In2Al5P4Sb3 (Cm)

The starting structure is that of AlP (F-43m), with 3/7 of the P replaced by Sb and 2/7 of the Al replaced by In in one ordered arrangement.

The geometry is from r2SCAN (our DFT code, 500 eV cutoff) under symmetry constraints. Values from PBEsol (our DFT code) follow a separate relaxation.

Computing times, on virtual CPUs of a shared AMD EPYC server
Method | k-points | One run
r2SCAN (our DFT code) | 7×7×2 | 2.5 min on 1 CPU
r2SCAN (VASP) | 7×7×2 | not given
PBEsol (our DFT code) | 7×7×2 | 93 s on 1 CPU
mBEEF (VASP) | 7×7×2 | not given
mBJ (VASP) | 7×7×2 | not given
r2SCAN+D3(BJ)-ATM (our DFT code) | 7×7×2 | 82 s on 1 CPU
DSH (our DFT code) | 4×4×1 | 2 min on 1 CPU
HSE06 (VASP) | 3×3×1 | not given
One run is the wall time to compute the 14-atom cell from scratch, at fixed geometry with those k-points, plus any analysis of its bands, orbitals and charges, which differs between methods. One run of DSH (our DFT code) leaves out the run for its permittivity. Semilocal runs correct the energies, forces and stresses of HSE06 (VASP) for a coarse k-mesh, and a single run's time leaves them out.

The formation energy's elemental references include orthorhombic P. The hardness isn't simulated, but is estimated as 0.151 times the shear modulus, by Teter's empirical rule. In tests on known covalent crystals, that was typically within 20% of the measured hardness, and at times 50% off. It leaves out the hardening of real samples by alloying, dopants and other defects.

data_In2Al5P4Sb3
_symmetry_space_group_name_H-M 'Cm'
_symmetry_Int_Tables_number 8
_cell_length_a 13.82
_cell_length_b 4.152
_cell_length_c 12.464
_cell_angle_alpha 90
_cell_angle_beta 95.92
_cell_angle_gamma 90
loop_
_atom_site_label
_atom_site_fract_x
_atom_site_fract_y
_atom_site_fract_z
Al1 0.0082 0 0.002
Al2 0.1515 0 0.5449
Al3 0.279 0 0.1651
Al4 0.8492 0 0.422
Al5 0.444 0 0.7272
P1 0.1062 0 0.1714
P2 0.6814 0 0.4523
P3 0.3825 0 0.3301
P4 0.5282 0 0.904
In1 0.5613 0 0.2783
In2 0.7045 0 0.8615
Sb1 0.2548 0 0.7342
Sb2 0.8263 0 0.0535
Sb3 0.9726 0 0.6032

At 0 K, PBEsol finds no imaginary vibration at the zone centre.

Formation energy (eV/atom): r2SCAN gives −0.417, PBEsol gives −0.264
Bulk modulus (GPa): PBEsol gives 65
Vickers hardness estimate (GPa): PBEsol gives 5.1
Shear modulus (GPa): PBEsol gives 33